Relaxed structures: Ca10CuAg

Biaxial strain was applied to Ca10CuAg in the (110) plane. Positive strain is tensile. Indices refer to the conventional cell of the ordered crystal (I4/mmm). On the tetragonal axes of the simpler crystal in which Cu and Ag aren't told apart, (110) is of the type {100}. The atoms and the rest of the lattice relaxed, so that the only stress is the imposed one.

Ca10CuAg (I4/mmm), relaxed in SOGGA11 (VASP):
{"group": "I4/mmm", "cell": {"a": 5.566, "c": 31.967}, "sites": [["Ag", "2b", 0, 0, 0.5], ["Ca", "4d", 0, 0.5, 0.25], ["Ca", "4e", 0, 0, 0.1545], ["Ca", "4e", 0, 0, 0.3457], ["Ca", "8g", 0, 0.5, 0.0557], ["Cu", "2a", 0, 0, 0]]}

Ca10CuAg (I4/mmm), relaxed in r2SCAN+rVV10 (our DFT code):
{"group": "I4/mmm", "cell": {"a": 5.294, "c": 30.529}, "sites": [["Ag", "2b", 0, 0, 0.5], ["Ca", "4d", 0, 0.5, 0.25], ["Ca", "4e", 0, 0, 0.1537], ["Ca", "4e", 0, 0, 0.3463], ["Ca", "8g", 0, 0.5, 0.0563], ["Cu", "2a", 0, 0, 0]]}

Ca10CuAg (I4/mmm), relaxed in HISS (our DFT code):
{"group": "I4/mmm", "cell": {"a": 5.439, "c": 30.859}, "sites": [["Ag", "2b", 0, 0, 0.5], ["Ca", "4d", 0, 0.5, 0.25], ["Ca", "4e", 0, 0, 0.1545], ["Ca", "4e", 0, 0, 0.3456], ["Ca", "8g", 0, 0.5, 0.0579], ["Cu", "2a", 0, 0, 0]]}

Ca10CuAg (I4/mmm), -2.4% biaxial strain in the (110) plane, relaxed in r2SCAN (our DFT code):
{"group": "Fmmm", "cell": {"a": 7.346, "b": 7.634, "c": 29.89}, "sites": [["Ag", "4a", 0, 0, 0], ["Ca", "8f", 0.25, 0.25, 0.25], ["Ca", "8i", 0, 0, 0.154], ["Ca", "8i", 0, 0, 0.346], ["Ca", "16j", 0.25, 0.25, 0.0569], ["Cu", "4b", 0, 0, 0.5]]}

Ca10CuAg (I4/mmm), -2.4% biaxial strain in the (110) plane, relaxed in PBEsol (our DFT code):
{"group": "Fmmm", "cell": {"a": 7.273, "b": 7.562, "c": 28.786}, "sites": [["Ag", "4a", 0, 0, 0], ["Ca", "8f", 0.25, 0.25, 0.25], ["Ca", "8i", 0, 0, 0.1543], ["Ca", "8i", 0, 0, 0.3456], ["Ca", "16j", 0.25, 0.25, 0.0579], ["Cu", "4b", 0, 0, 0.5]]}

Ca10CuAg (I4/mmm), -2.4% biaxial strain in the (110) plane, relaxed in r2SCAN+rVV10 (our DFT code):
{"group": "Fmmm", "cell": {"a": 7.308, "b": 7.593, "c": 29.796}, "sites": [["Ag", "4a", 0, 0, 0], ["Ca", "8f", 0.25, 0.25, 0.25], ["Ca", "8i", 0, 0, 0.1539], ["Ca", "8i", 0, 0, 0.3461], ["Ca", "16j", 0.25, 0.25, 0.0569], ["Cu", "4b", 0, 0, 0.5]]}

Ca10CuAg (I4/mmm), -2.4% biaxial strain in the (110) plane, relaxed in HSE06 (our DFT code):
{"group": "Fmmm", "cell": {"a": 7.467, "b": 7.762, "c": 29.838}, "sites": [["Ag", "4a", 0, 0, 0], ["Ca", "8f", 0.25, 0.25, 0.25], ["Ca", "8i", 0, 0, 0.1547], ["Ca", "8i", 0, 0, 0.3451], ["Ca", "16j", 0.25, 0.25, 0.0585], ["Cu", "4b", 0, 0, 0.5]]}

Ca10CuAg (I4/mmm), -2.4% biaxial strain in the (110) plane, relaxed in HISS (our DFT code):
{"group": "Fmmm", "cell": {"a": 7.508, "b": 7.792, "c": 30.114}, "sites": [["Ag", "4a", 0, 0, 0], ["Ca", "8f", 0.25, 0.25, 0.25], ["Ca", "8i", 0, 0, 0.1547], ["Ca", "8i", 0, 0, 0.3451], ["Ca", "16j", 0.25, 0.25, 0.0585], ["Cu", "4b", 0, 0, 0.5]]}

Ca10CuAg (I4/mmm), -2.4% biaxial strain in the (110) plane, relaxed in LDA (CP2K):
{"group": "Fmmm", "cell": {"a": 7.176, "b": 7.454, "c": 28.877}, "sites": [["Ag", "4a", 0, 0, 0], ["Ca", "8f", 0.25, 0.25, 0.25], ["Ca", "8i", 0, 0, 0.1535], ["Ca", "8i", 0, 0, 0.3464], ["Ca", "16j", 0.25, 0.25, 0.0571], ["Cu", "4b", 0, 0, 0.5]]}

Ca10CuAg (I4/mmm), -1.2% biaxial strain in the (110) plane, relaxed in r2SCAN (our DFT code):
{"group": "Fmmm", "cell": {"a": 7.437, "b": 7.577, "c": 30.258}, "sites": [["Ag", "4a", 0, 0, 0], ["Ca", "8f", 0.25, 0.25, 0.25], ["Ca", "8i", 0, 0, 0.1539], ["Ca", "8i", 0, 0, 0.3461], ["Ca", "16j", 0.25, 0.25, 0.0566], ["Cu", "4b", 0, 0, 0.5]]}

Ca10CuAg (I4/mmm), -1.2% biaxial strain in the (110) plane, relaxed in PBEsol (our DFT code):
{"group": "Fmmm", "cell": {"a": 7.363, "b": 7.505, "c": 29.14}, "sites": [["Ag", "4a", 0, 0, 0], ["Ca", "8f", 0.25, 0.25, 0.25], ["Ca", "8i", 0, 0, 0.1541], ["Ca", "8i", 0, 0, 0.3458], ["Ca", "16j", 0.25, 0.25, 0.0575], ["Cu", "4b", 0, 0, 0.5]]}

Ca10CuAg (I4/mmm), -1.2% biaxial strain in the (110) plane, relaxed in r2SCAN+rVV10 (our DFT code):
{"group": "Fmmm", "cell": {"a": 7.397, "b": 7.537, "c": 30.163}, "sites": [["Ag", "4a", 0, 0, 0], ["Ca", "8f", 0.25, 0.25, 0.25], ["Ca", "8i", 0, 0, 0.1538], ["Ca", "8i", 0, 0, 0.3462], ["Ca", "16j", 0.25, 0.25, 0.0566], ["Cu", "4b", 0, 0, 0.5]]}

Ca10CuAg (I4/mmm), -1.2% biaxial strain in the (110) plane, relaxed in HSE06 (our DFT code):
{"group": "Fmmm", "cell": {"a": 7.559, "b": 7.7, "c": 30.205}, "sites": [["Ag", "4a", 0, 0, 0], ["Ca", "8f", 0.25, 0.25, 0.25], ["Ca", "8i", 0, 0, 0.1546], ["Ca", "8i", 0, 0, 0.3453], ["Ca", "16j", 0.25, 0.25, 0.0582], ["Cu", "4b", 0, 0, 0.5]]}

Ca10CuAg (I4/mmm), -1.2% biaxial strain in the (110) plane, relaxed in HISS (our DFT code):
{"group": "Fmmm", "cell": {"a": 7.601, "b": 7.738, "c": 30.484}, "sites": [["Ag", "4a", 0, 0, 0], ["Ca", "8f", 0.25, 0.25, 0.25], ["Ca", "8i", 0, 0, 0.1545], ["Ca", "8i", 0, 0, 0.3453], ["Ca", "16j", 0.25, 0.25, 0.0582], ["Cu", "4b", 0, 0, 0.5]]}

Ca10CuAg (I4/mmm), -1.2% biaxial strain in the (110) plane, relaxed in LDA (CP2K):
{"group": "Fmmm", "cell": {"a": 7.264, "b": 7.402, "c": 29.232}, "sites": [["Ag", "4a", 0, 0, 0], ["Ca", "8f", 0.25, 0.25, 0.25], ["Ca", "8i", 0, 0, 0.1534], ["Ca", "8i", 0, 0, 0.3466], ["Ca", "16j", 0.25, 0.25, 0.0568], ["Cu", "4b", 0, 0, 0.5]]}

Ca10CuAg (I4/mmm), +1.2% biaxial strain in the (110) plane, relaxed in r2SCAN (our DFT code):
{"group": "Fmmm", "cell": {"a": 7.483, "b": 7.617, "c": 30.993}, "sites": [["Ag", "4b", 0, 0, 0.5], ["Ca", "8f", 0.25, 0.25, 0.25], ["Ca", "8i", 0, 0, 0.1538], ["Ca", "8i", 0, 0, 0.3462], ["Ca", "16j", 0.25, 0.25, 0.056], ["Cu", "4a", 0, 0, 0]]}

Ca10CuAg (I4/mmm), +1.2% biaxial strain in the (110) plane, relaxed in PBEsol (our DFT code):
{"group": "Fmmm", "cell": {"a": 7.404, "b": 7.542, "c": 29.848}, "sites": [["Ag", "4b", 0, 0, 0.5], ["Ca", "8f", 0.25, 0.25, 0.25], ["Ca", "8i", 0, 0, 0.154], ["Ca", "8i", 0, 0, 0.3461], ["Ca", "16j", 0.25, 0.25, 0.0568], ["Cu", "4a", 0, 0, 0]]}

Ca10CuAg (I4/mmm), +1.2% biaxial strain in the (110) plane, relaxed in r2SCAN+rVV10 (our DFT code):
{"group": "Fmmm", "cell": {"a": 7.443, "b": 7.577, "c": 30.895}, "sites": [["Ag", "4b", 0, 0, 0.5], ["Ca", "8f", 0.25, 0.25, 0.25], ["Ca", "8i", 0, 0, 0.1536], ["Ca", "8i", 0, 0, 0.3464], ["Ca", "16j", 0.25, 0.25, 0.056], ["Cu", "4a", 0, 0, 0]]}

Ca10CuAg (I4/mmm), +1.2% biaxial strain in the (110) plane, relaxed in HSE06 (our DFT code):
{"group": "Fmmm", "cell": {"a": 7.611, "b": 7.743, "c": 30.939}, "sites": [["Ag", "4b", 0, 0, 0.5], ["Ca", "8f", 0.25, 0.25, 0.25], ["Ca", "8i", 0, 0, 0.1546], ["Ca", "8i", 0, 0, 0.3456], ["Ca", "16j", 0.25, 0.25, 0.0577], ["Cu", "4a", 0, 0, 0]]}

Ca10CuAg (I4/mmm), +1.2% biaxial strain in the (110) plane, relaxed in HISS (our DFT code):
{"group": "Fmmm", "cell": {"a": 7.654, "b": 7.785, "c": 31.224}, "sites": [["Ag", "4b", 0, 0, 0.5], ["Ca", "8f", 0.25, 0.25, 0.25], ["Ca", "8i", 0, 0, 0.1544], ["Ca", "8i", 0, 0, 0.3458], ["Ca", "16j", 0.25, 0.25, 0.0576], ["Cu", "4a", 0, 0, 0]]}

Ca10CuAg (I4/mmm), +1.2% biaxial strain in the (110) plane, relaxed in LDA (CP2K):
{"group": "Fmmm", "cell": {"a": 7.307, "b": 7.441, "c": 29.942}, "sites": [["Ag", "4b", 0, 0, 0.5], ["Ca", "8f", 0.25, 0.25, 0.25], ["Ca", "8i", 0, 0, 0.1532], ["Ca", "8i", 0, 0, 0.3468], ["Ca", "16j", 0.25, 0.25, 0.0561], ["Cu", "4a", 0, 0, 0]]}

Ca10CuAg (I4/mmm), +2.4% biaxial strain in the (110) plane, relaxed in r2SCAN (our DFT code):
{"group": "Fmmm", "cell": {"a": 7.444, "b": 7.708, "c": 31.36}, "sites": [["Ag", "4b", 0, 0, 0.5], ["Ca", "8f", 0.25, 0.25, 0.25], ["Ca", "8i", 0, 0, 0.1537], ["Ca", "8i", 0, 0, 0.3463], ["Ca", "16j", 0.25, 0.25, 0.0557], ["Cu", "4a", 0, 0, 0]]}

Ca10CuAg (I4/mmm), +2.4% biaxial strain in the (110) plane, relaxed in PBEsol (our DFT code):
{"group": "Fmmm", "cell": {"a": 7.36, "b": 7.631, "c": 30.202}, "sites": [["Ag", "4b", 0, 0, 0.5], ["Ca", "8f", 0.25, 0.25, 0.25], ["Ca", "8i", 0, 0, 0.154], ["Ca", "8i", 0, 0, 0.3461], ["Ca", "16j", 0.25, 0.25, 0.0565], ["Cu", "4a", 0, 0, 0]]}

Ca10CuAg (I4/mmm), +2.4% biaxial strain in the (110) plane, relaxed in SOGGA11 (VASP):
{"group": "Fmmm", "cell": {"a": 7.809, "b": 8.061, "c": 32.729}, "sites": [["Ag", "4b", 0, 0, 0.5], ["Ca", "8f", 0.25, 0.25, 0.25], ["Ca", "8i", 0, 0, 0.1545], ["Ca", "8i", 0, 0, 0.3457], ["Ca", "16j", 0.25, 0.25, 0.055], ["Cu", "4a", 0, 0, 0]]}

Ca10CuAg (I4/mmm), +2.4% biaxial strain in the (110) plane, relaxed in r2SCAN+rVV10 (our DFT code):
{"group": "Fmmm", "cell": {"a": 7.406, "b": 7.667, "c": 31.262}, "sites": [["Ag", "4b", 0, 0, 0.5], ["Ca", "8f", 0.25, 0.25, 0.25], ["Ca", "8i", 0, 0, 0.1536], ["Ca", "8i", 0, 0, 0.3465], ["Ca", "16j", 0.25, 0.25, 0.0557], ["Cu", "4a", 0, 0, 0]]}

Ca10CuAg (I4/mmm), +2.4% biaxial strain in the (110) plane, relaxed in HSE06 (our DFT code):
{"group": "Fmmm", "cell": {"a": 7.572, "b": 7.835, "c": 31.305}, "sites": [["Ag", "4b", 0, 0, 0.5], ["Ca", "8f", 0.25, 0.25, 0.25], ["Ca", "8i", 0, 0, 0.1545], ["Ca", "8i", 0, 0, 0.3457], ["Ca", "16j", 0.25, 0.25, 0.0574], ["Cu", "4a", 0, 0, 0]]}

Ca10CuAg (I4/mmm), +2.4% biaxial strain in the (110) plane, relaxed in HISS (our DFT code):
{"group": "Fmmm", "cell": {"a": 7.617, "b": 7.878, "c": 31.595}, "sites": [["Ag", "4b", 0, 0, 0.5], ["Ca", "8f", 0.25, 0.25, 0.25], ["Ca", "8i", 0, 0, 0.1543], ["Ca", "8i", 0, 0, 0.3459], ["Ca", "16j", 0.25, 0.25, 0.0573], ["Cu", "4a", 0, 0, 0]]}

Ca10CuAg (I4/mmm), +2.4% biaxial strain in the (110) plane, relaxed in LDA (CP2K):
{"group": "Fmmm", "cell": {"a": 7.268, "b": 7.529, "c": 30.297}, "sites": [["Ag", "4b", 0, 0, 0.5], ["Ca", "8f", 0.25, 0.25, 0.25], ["Ca", "8i", 0, 0, 0.1532], ["Ca", "8i", 0, 0, 0.3469], ["Ca", "16j", 0.25, 0.25, 0.0558], ["Cu", "4a", 0, 0, 0]]}

Ca10CuAg (I4/mmm), +2.4% biaxial strain in the (110) plane, other dimensions held, relaxed in r2SCAN (our DFT code):
{"group": "Fmmm", "cell": {"a": 7.527, "b": 7.708, "c": 31.36}, "sites": [["Ag", "4b", 0, 0, 0.5], ["Ca", "8f", 0.25, 0.25, 0.25], ["Ca", "8i", 0, 0, 0.1537], ["Ca", "8i", 0, 0, 0.3463], ["Ca", "16j", 0.25, 0.25, 0.0556], ["Cu", "4a", 0, 0, 0]]}

Ca10CuAg (I4/mmm), +2.4% biaxial strain in the (110) plane, other dimensions held, relaxed in PBEsol (our DFT code):
{"group": "Fmmm", "cell": {"a": 7.452, "b": 7.631, "c": 30.202}, "sites": [["Ag", "4b", 0, 0, 0.5], ["Ca", "8f", 0.25, 0.25, 0.25], ["Ca", "8i", 0, 0, 0.154], ["Ca", "8i", 0, 0, 0.3461], ["Ca", "16j", 0.25, 0.25, 0.0564], ["Cu", "4a", 0, 0, 0]]}

Ca10CuAg (I4/mmm), +2.4% biaxial strain in the (110) plane, other dimensions held, relaxed in r2SCAN+rVV10 (our DFT code):
{"group": "Fmmm", "cell": {"a": 7.487, "b": 7.667, "c": 31.262}, "sites": [["Ag", "4b", 0, 0, 0.5], ["Ca", "8f", 0.25, 0.25, 0.25], ["Ca", "8i", 0, 0, 0.1536], ["Ca", "8i", 0, 0, 0.3465], ["Ca", "16j", 0.25, 0.25, 0.0556], ["Cu", "4a", 0, 0, 0]]}

Ca10CuAg (I4/mmm), +2.4% biaxial strain in the (110) plane, other dimensions held, relaxed in HSE06 (our DFT code):
{"group": "Fmmm", "cell": {"a": 7.651, "b": 7.835, "c": 31.305}, "sites": [["Ag", "4b", 0, 0, 0.5], ["Ca", "8f", 0.25, 0.25, 0.25], ["Ca", "8i", 0, 0, 0.1544], ["Ca", "8i", 0, 0, 0.3457], ["Ca", "16j", 0.25, 0.25, 0.0573], ["Cu", "4a", 0, 0, 0]]}

Ca10CuAg (I4/mmm), +2.4% biaxial strain in the (110) plane, other dimensions held, relaxed in HISS (our DFT code):
{"group": "Fmmm", "cell": {"a": 7.693, "b": 7.878, "c": 31.595}, "sites": [["Ag", "4b", 0, 0, 0.5], ["Ca", "8f", 0.25, 0.25, 0.25], ["Ca", "8i", 0, 0, 0.1543], ["Ca", "8i", 0, 0, 0.3459], ["Ca", "16j", 0.25, 0.25, 0.0572], ["Cu", "4a", 0, 0, 0]]}

Ca10CuAg (I4/mmm), +2.4% biaxial strain in the (110) plane, other dimensions held, relaxed in LDA (CP2K):
{"group": "Fmmm", "cell": {"a": 7.352, "b": 7.529, "c": 30.297}, "sites": [["Ag", "4b", 0, 0, 0.5], ["Ca", "8f", 0.25, 0.25, 0.25], ["Ca", "8i", 0, 0, 0.1532], ["Ca", "8i", 0, 0, 0.3469], ["Ca", "16j", 0.25, 0.25, 0.0557], ["Cu", "4a", 0, 0, 0]]}
